Relaxed structures: FePt

A uniaxial stress strained FePt along [100]. Positive strain is tensile. The atoms and the rest of the lattice relaxed, so that the only stress is the imposed one.

FePt (P4/mmm), spin-polarized, relaxed in optB88-vdW (VASP):
{"group": "P4/mmm", "cell": {"a": 2.726, "c": 3.763}, "sites": [["Fe", "1a", 0, 0, 0], ["Pt", "1d", 0.5, 0.5, 0.5]]}

FePt (P4/mmm), spin-polarized, relaxed in HSE12s (our DFT code):
{"group": "P4/mmm", "cell": {"a": 2.835, "c": 3.679}, "sites": [["Fe", "1a", 0, 0, 0], ["Pt", "1d", 0.5, 0.5, 0.5]]}

FePt (P4/mmm), +1% uniaxial strain along [100], spin-polarized, relaxed in r2SCAN (our DFT code):
{"group": "Pmmm", "cell": {"a": 2.731, "b": 2.757, "c": 3.714}, "sites": [["Fe", "1a", 0, 0, 0], ["Pt", "1h", 0.5, 0.5, 0.5]]}

FePt (P4/mmm), +1% uniaxial strain along [100], spin-polarized, relaxed in PBEsol (our DFT code):
{"group": "Pmmm", "cell": {"a": 2.685, "b": 2.711, "c": 3.704}, "sites": [["Fe", "1a", 0, 0, 0], ["Pt", "1h", 0.5, 0.5, 0.5]]}

FePt (P4/mmm), +1% uniaxial strain along [100], spin-polarized, relaxed in r2SCAN-L (VASP):
{"group": "Pmmm", "cell": {"a": 2.726, "b": 2.755, "c": 3.748}, "sites": [["Fe", "1a", 0, 0, 0], ["Pt", "1h", 0.5, 0.5, 0.5]]}

FePt (P4/mmm), +1% uniaxial strain along [100], spin-polarized, relaxed in r2SCAN+rVV10 (VASP):
{"group": "Pmmm", "cell": {"a": 2.723, "b": 2.75, "c": 3.706}, "sites": [["Fe", "1a", 0, 0, 0], ["Pt", "1h", 0.5, 0.5, 0.5]]}

FePt (P4/mmm), +1% uniaxial strain along [100], spin-polarized, relaxed in HSE06 (our DFT code):
{"group": "Pmmm", "cell": {"a": 2.749, "b": 2.769, "c": 3.737}, "sites": [["Fe", "1a", 0, 0, 0], ["Pt", "1h", 0.5, 0.5, 0.5]]}

FePt (P4/mmm), +1% uniaxial strain along [100], spin-polarized, relaxed in HSE12s (our DFT code):
{"group": "Pmmm", "cell": {"a": 2.837, "b": 2.863, "c": 3.655}, "sites": [["Fe", "1a", 0, 0, 0], ["Pt", "1h", 0.5, 0.5, 0.5]]}

FePt (P4/mmm), +2% uniaxial strain along [100], spin-polarized, relaxed in r2SCAN (our DFT code):
{"group": "Pmmm", "cell": {"a": 2.733, "b": 2.785, "c": 3.69}, "sites": [["Fe", "1a", 0, 0, 0], ["Pt", "1h", 0.5, 0.5, 0.5]]}

FePt (P4/mmm), +2% uniaxial strain along [100], spin-polarized, relaxed in PBEsol (our DFT code):
{"group": "Pmmm", "cell": {"a": 2.685, "b": 2.738, "c": 3.684}, "sites": [["Fe", "1a", 0, 0, 0], ["Pt", "1h", 0.5, 0.5, 0.5]]}

FePt (P4/mmm), +2% uniaxial strain along [100], spin-polarized, relaxed in r2SCAN-L (VASP):
{"group": "Pmmm", "cell": {"a": 2.726, "b": 2.782, "c": 3.728}, "sites": [["Fe", "1a", 0, 0, 0], ["Pt", "1h", 0.5, 0.5, 0.5]]}

FePt (P4/mmm), +2% uniaxial strain along [100], spin-polarized, relaxed in r2SCAN+rVV10 (VASP):
{"group": "Pmmm", "cell": {"a": 2.724, "b": 2.778, "c": 3.683}, "sites": [["Fe", "1a", 0, 0, 0], ["Pt", "1h", 0.5, 0.5, 0.5]]}

FePt (P4/mmm), +2% uniaxial strain along [100], spin-polarized, relaxed in HSE06 (our DFT code):
{"group": "Pmmm", "cell": {"a": 2.746, "b": 2.797, "c": 3.721}, "sites": [["Fe", "1a", 0, 0, 0], ["Pt", "1h", 0.5, 0.5, 0.5]]}

FePt (P4/mmm), +2% uniaxial strain along [100], spin-polarized, relaxed in HSE12s (our DFT code):
{"group": "Pmmm", "cell": {"a": 2.85, "b": 2.892, "c": 3.616}, "sites": [["Fe", "1a", 0, 0, 0], ["Pt", "1h", 0.5, 0.5, 0.5]]}

FePt (P4/mmm), +3% uniaxial strain along [100], spin-polarized, relaxed in r2SCAN (our DFT code):
{"group": "Pmmm", "cell": {"a": 2.734, "b": 2.812, "c": 3.666}, "sites": [["Fe", "1a", 0, 0, 0], ["Pt", "1h", 0.5, 0.5, 0.5]]}

FePt (P4/mmm), +3% uniaxial strain along [100], spin-polarized, relaxed in PBEsol (our DFT code):
{"group": "Pmmm", "cell": {"a": 2.685, "b": 2.765, "c": 3.664}, "sites": [["Fe", "1a", 0, 0, 0], ["Pt", "1h", 0.5, 0.5, 0.5]]}

FePt (P4/mmm), +3% uniaxial strain along [100], spin-polarized, relaxed in optB88-vdW (VASP):
{"group": "Pmmm", "cell": {"a": 2.723, "b": 2.808, "c": 3.708}, "sites": [["Fe", "1a", 0, 0, 0], ["Pt", "1h", 0.5, 0.5, 0.5]]}

FePt (P4/mmm), +3% uniaxial strain along [100], spin-polarized, relaxed in r2SCAN-L (VASP):
{"group": "Pmmm", "cell": {"a": 2.726, "b": 2.809, "c": 3.706}, "sites": [["Fe", "1a", 0, 0, 0], ["Pt", "1h", 0.5, 0.5, 0.5]]}

FePt (P4/mmm), +3% uniaxial strain along [100], spin-polarized, relaxed in r2SCAN+rVV10 (VASP):
{"group": "Pmmm", "cell": {"a": 2.727, "b": 2.805, "c": 3.658}, "sites": [["Fe", "1a", 0, 0, 0], ["Pt", "1h", 0.5, 0.5, 0.5]]}

FePt (P4/mmm), +3% uniaxial strain along [100], spin-polarized, relaxed in HSE06 (our DFT code):
{"group": "Pmmm", "cell": {"a": 2.729, "b": 2.824, "c": 3.704}, "sites": [["Fe", "1a", 0, 0, 0], ["Pt", "1h", 0.5, 0.5, 0.5]]}

FePt (P4/mmm), +3% uniaxial strain along [100], spin-polarized, relaxed in HSE12s (our DFT code):
{"group": "Pmmm", "cell": {"a": 2.854, "b": 2.92, "c": 3.591}, "sites": [["Fe", "1a", 0, 0, 0], ["Pt", "1h", 0.5, 0.5, 0.5]]}

FePt (P4/mmm), +3% uniaxial strain along [100], spin-polarized, relaxed in AM05 (SIESTA):
{"group": "Pmmm", "cell": {"a": 2.688, "b": 2.763, "c": 3.646}, "sites": [["Fe", "1a", 0, 0, 0], ["Pt", "1h", 0.5, 0.5, 0.5]]}

FePt (P4/mmm), +3% uniaxial strain along [100], other dimensions held, spin-polarized, relaxed in r2SCAN (our DFT code):
{"group": "Pmmm", "cell": {"a": 2.73, "b": 2.812, "c": 3.734}, "sites": [["Fe", "1a", 0, 0, 0], ["Pt", "1h", 0.5, 0.5, 0.5]]}

FePt (P4/mmm), +3% uniaxial strain along [100], other dimensions held, spin-polarized, relaxed in PBEsol (our DFT code):
{"group": "Pmmm", "cell": {"a": 2.685, "b": 2.765, "c": 3.722}, "sites": [["Fe", "1a", 0, 0, 0], ["Pt", "1h", 0.5, 0.5, 0.5]]}

FePt (P4/mmm), +3% uniaxial strain along [100], other dimensions held, spin-polarized, relaxed in r2SCAN-L (VASP):
{"group": "Pmmm", "cell": {"a": 2.727, "b": 2.809, "c": 3.766}, "sites": [["Fe", "1a", 0, 0, 0], ["Pt", "1h", 0.5, 0.5, 0.5]]}

FePt (P4/mmm), +3% uniaxial strain along [100], other dimensions held, spin-polarized, relaxed in r2SCAN+rVV10 (VASP):
{"group": "Pmmm", "cell": {"a": 2.723, "b": 2.805, "c": 3.724}, "sites": [["Fe", "1a", 0, 0, 0], ["Pt", "1h", 0.5, 0.5, 0.5]]}

FePt (P4/mmm), +3% uniaxial strain along [100], other dimensions held, spin-polarized, relaxed in HSE06 (our DFT code):
{"group": "Pmmm", "cell": {"a": 2.742, "b": 2.824, "c": 3.77}, "sites": [["Fe", "1a", 0, 0, 0], ["Pt", "1h", 0.5, 0.5, 0.5]]}

FePt (P4/mmm), +3% uniaxial strain along [100], other dimensions held, spin-polarized, relaxed in HSE12s (our DFT code):
{"group": "Pmmm", "cell": {"a": 2.835, "b": 2.92, "c": 3.679}, "sites": [["Fe", "1a", 0, 0, 0], ["Pt", "1h", 0.5, 0.5, 0.5]]}
